Relaxed structures: ZrCoSi

Films of ZrCoSi with (100) faces were cut to different thicknesses. Each has the bulk's composition, and bare surfaces. Indices refer to the conventional cell of the ordered crystal (P4/nmm). The in-plane lattice was held at the bulk's, and all atoms relaxed.

ZrCoSi (P4/nmm), relaxed in PBEsol:
{"group": "P4/nmm", "origin": 2, "cell": {"a": 3.72, "c": 6.343}, "sites": [["Co", "2a", 0.25, 0.75, 0], ["Si", "2c", 0.25, 0.25, 0.216], ["Zr", "2c", 0.25, 0.25, 0.6695]]}

ZrCoSi (P4/nmm), relaxed in r2SCAN+rVV10:
{"group": "P4/nmm", "origin": 2, "cell": {"a": 3.73, "c": 6.383}, "sites": [["Co", "2a", 0.25, 0.75, 0], ["Si", "2c", 0.25, 0.25, 0.2138], ["Zr", "2c", 0.25, 0.25, 0.6702]]}

The (100) surface of ZrCoSi (P4/nmm), 5.6 Å film, relaxed in r2SCAN:
9
Lattice="3.738 0 0 0 6.398 0 0 0 16.7204" pbc="T T F"
Zr 1.869 1.845 6.428
Si 1.869 5.176 6.415
Co 0 0.031 6.605
Co 1.869 0.071 8.36
Si 0 1.416 8.36
Zr 0 4.335 8.36
Co 0 0.031 10.115
Zr 1.869 1.845 10.293
Si 1.869 5.176 10.305

The (100) surface of ZrCoSi (P4/nmm), 5.6 Å film, relaxed in PBEsol:
9
Lattice="3.7199 0 0 0 6.3424 0 0 0 16.7204" pbc="T T F"
Si 1.86 5.066 6.433
Zr 1.86 1.96 6.529
Co 0 0.023 6.594
Co 1.86 0.034 8.36
Si 0 1.381 8.36
Zr 0 4.238 8.36
Co 0 0.023 10.126
Zr 1.86 1.96 10.192
Si 1.86 5.066 10.287

The (100) surface of ZrCoSi (P4/nmm), 5.6 Å film, relaxed in r2SCAN+rVV10:
9
Lattice="3.73 0 0 0 6.3822 0 0 0 16.7204" pbc="T T F"
Zr 1.865 1.86 6.44
Si 1.865 5.154 6.415
Co 0 0.03 6.605
Co 1.865 0.063 8.36
Si 0 1.409 8.36
Zr 0 4.316 8.36
Co 0 0.03 10.116
Zr 1.865 1.86 10.28
Si 1.865 5.154 10.305

The (100) surface of ZrCoSi (P4/nmm), 9.3 Å film, relaxed in r2SCAN:
15
Lattice="3.738 0 0 0 6.398 0 0 0 20.4408" pbc="T T F"
Si 1.869 5.211 6.374
Zr 1.869 1.866 6.495
Co 0 0.051 6.616
Zr 0 4.295 8.248
Co 1.869 0.021 8.388
Si 0 1.38 8.409
Zr 1.869 2.129 10.22
Si 1.869 4.989 10.22
Co 0 6.35 10.22
Si 0 1.38 12.032
Co 1.869 0.021 12.053
Zr 0 4.295 12.193
Co 0 0.051 13.825
Zr 1.869 1.866 13.946
Si 1.869 5.211 14.067

The (100) surface of ZrCoSi (P4/nmm), 9.3 Å film, relaxed in PBEsol:
15
Lattice="3.7199 0 0 0 6.3424 0 0 0 20.4408" pbc="T T F"
Si 1.86 5.142 6.397
Zr 1.86 1.89 6.54
Co 0 0.052 6.627
Zr 0 4.24 8.262
Co 1.86 0.015 8.393
Si 0 1.381 8.425
Zr 1.86 2.117 10.22
Si 1.86 4.93 10.22
Co 0 6.293 10.22
Co 1.86 0.015 12.048
Si 0 1.381 12.015
Zr 0 4.24 12.179
Co 0 0.052 13.814
Zr 1.86 1.89 13.901
Si 1.86 5.142 14.044

The (100) surface of ZrCoSi (P4/nmm), 9.3 Å film, relaxed in r2SCAN+rVV10:
15
Lattice="3.73 0 0 0 6.3822 0 0 0 20.4408" pbc="T T F"
Si 1.865 5.193 6.377
Zr 1.865 1.869 6.5
Co 0 0.051 6.619
Zr 0 4.282 8.253
Co 1.865 0.02 8.39
Si 0 1.378 8.412
Zr 1.865 2.125 10.22
Si 1.865 4.976 10.22
Co 0 6.335 10.22
Si 0 1.378 12.029
Co 1.865 0.02 12.051
Zr 0 4.282 12.187
Co 0 0.051 13.822
Zr 1.865 1.869 13.941
Si 1.865 5.193 14.064

The (100) surface of ZrCoSi (P4/nmm), 13.0 Å film, relaxed in r2SCAN:
21
Lattice="3.738 0 0 0 6.398 0 0 0 24.1611" pbc="T T F"
Si 1.869 5.23 6.363
Zr 1.869 1.885 6.498
Co 0 0.063 6.61
Zr 0 4.298 8.235
Co 1.869 0.035 8.378
Si 0 1.392 8.409
Zr 1.869 2.111 10.244
Si 1.869 4.995 10.188
Co 0 6.364 10.214
Si 0 1.329 12.081
Zr 0 4.269 12.081
Co 1.869 6.365 12.081
Zr 1.869 2.111 13.917
Co 0 6.364 13.947
Si 1.869 4.995 13.973
Co 1.869 0.035 15.783
Si 0 1.392 15.752
Zr 0 4.298 15.926
Co 0 0.063 17.551
Zr 1.869 1.885 17.663
Si 1.869 5.23 17.799

The (100) surface of ZrCoSi (P4/nmm), 13.0 Å film, relaxed in PBEsol:
21
Lattice="3.7199 0 0 0 6.3424 0 0 0 24.1611" pbc="T T F"
Si 1.86 5.163 6.394
Zr 1.86 1.906 6.546
Co 0 0.067 6.632
Zr 0 4.249 8.256
Co 1.86 0.033 8.394
Si 0 1.393 8.434
Si 1.86 4.934 10.197
Co 0 6.305 10.224
Zr 1.86 2.097 10.255
Si 0 1.328 12.081
Zr 0 4.222 12.081
Co 1.86 6.306 12.081
Zr 1.86 2.097 13.906
Co 0 6.305 13.937
Si 1.86 4.934 13.964
Si 0 1.393 15.727
Co 1.86 0.033 15.767
Zr 0 4.249 15.905
Co 0 0.067 17.53
Zr 1.86 1.906 17.615
Si 1.86 5.163 17.767

The (100) surface of ZrCoSi (P4/nmm), 13.0 Å film, relaxed in r2SCAN+rVV10:
21
Lattice="3.73 0 0 0 6.3822 0 0 0 24.1611" pbc="T T F"
Si 1.865 5.212 6.369
Zr 1.865 1.887 6.505
Co 0 0.063 6.617
Zr 0 4.286 8.244
Co 1.865 0.034 8.384
Si 0 1.389 8.415
Zr 1.865 2.107 10.246
Si 1.865 4.982 10.192
Co 0 6.349 10.218
Si 0 1.327 12.081
Zr 0 4.257 12.081
Co 1.865 6.35 12.081
Zr 1.865 2.107 13.915
Co 0 6.349 13.943
Si 1.865 4.982 13.969
Si 0 1.389 15.746
Co 1.865 0.034 15.777
Zr 0 4.286 15.917
Co 0 0.063 17.544
Zr 1.865 1.887 17.656
Si 1.865 5.212 17.792

The (100) surface of ZrCoSi (P4/nmm), 16.7 Å film, relaxed in r2SCAN:
27
Lattice="3.738 0 0 0 6.398 0 0 0 27.8815" pbc="T T F"
Si 1.869 5.232 6.352
Zr 1.869 1.894 6.489
Co 0 0.068 6.598
Zr 0 4.305 8.226
Co 1.869 0.04 8.367
Si 0 1.396 8.398
Zr 1.869 2.118 10.235
Si 1.869 5.004 10.179
Co 0 6.37 10.204
Si 0 1.339 12.074
Zr 0 4.273 12.067
Co 1.869 6.378 12.069
Zr 1.869 2.086 13.941
Si 1.869 5.005 13.941
Co 0 6.376 13.941
Si 0 1.339 15.807
Zr 0 4.273 15.815
Co 1.869 6.378 15.813
Zr 1.869 2.118 17.647
Si 1.869 5.004 17.703
Co 0 6.37 17.677
Co 1.869 0.04 19.515
Si 0 1.396 19.483
Zr 0 4.305 19.655
Co 0 0.068 21.284
Zr 1.869 1.894 21.393
Si 1.869 5.232 21.53

The (100) surface of ZrCoSi (P4/nmm), 16.7 Å film, relaxed in PBEsol:
27
Lattice="3.7199 0 0 0 6.3424 0 0 0 27.8815" pbc="T T F"
Si 1.86 5.169 6.391
Zr 1.86 1.916 6.548
Co 0 0.077 6.63
Zr 0 4.257 8.254
Co 1.86 0.037 8.392
Si 0 1.4 8.435
Si 1.86 4.943 10.196
Co 0 6.311 10.223
Zr 1.86 2.104 10.256
Si 0 1.339 12.083
Zr 0 4.226 12.074
Co 1.86 6.318 12.08
Zr 1.86 2.068 13.941
Si 1.86 4.939 13.941
Co 0 6.315 13.941
Si 0 1.339 15.798
Zr 0 4.226 15.808
Co 1.86 6.318 15.802
Zr 1.86 2.104 17.626
Si 1.86 4.943 17.685
Co 0 6.311 17.658
Si 0 1.4 19.446
Co 1.86 0.037 19.49
Zr 0 4.257 19.628
Co 0 0.077 21.252
Zr 1.86 1.916 21.333
Si 1.86 5.169 21.49

The (100) surface of ZrCoSi (P4/nmm), 16.7 Å film, relaxed in r2SCAN+rVV10:
27
Lattice="3.73 0 0 0 6.3822 0 0 0 27.8815" pbc="T T F"
Si 1.865 5.217 6.362
Zr 1.865 1.896 6.501
Co 0 0.07 6.61
Zr 0 4.293 8.237
Co 1.865 0.039 8.378
Si 0 1.395 8.41
Zr 1.865 2.114 10.243
Si 1.865 4.989 10.186
Co 0 6.354 10.212
Si 0 1.336 12.079
Zr 0 4.259 12.071
Co 1.865 6.361 12.073
Zr 1.865 2.082 13.941
Si 1.865 4.99 13.941
Co 0 6.359 13.941
Si 0 1.336 15.803
Zr 0 4.259 15.811
Co 1.865 6.361 15.809
Zr 1.865 2.114 17.639
Si 1.865 4.989 17.695
Co 0 6.354 17.669
Co 1.865 0.039 19.504
Si 0 1.395 19.472
Zr 0 4.293 19.645
Co 0 0.07 21.272
Zr 1.865 1.896 21.38
Si 1.865 5.217 21.519
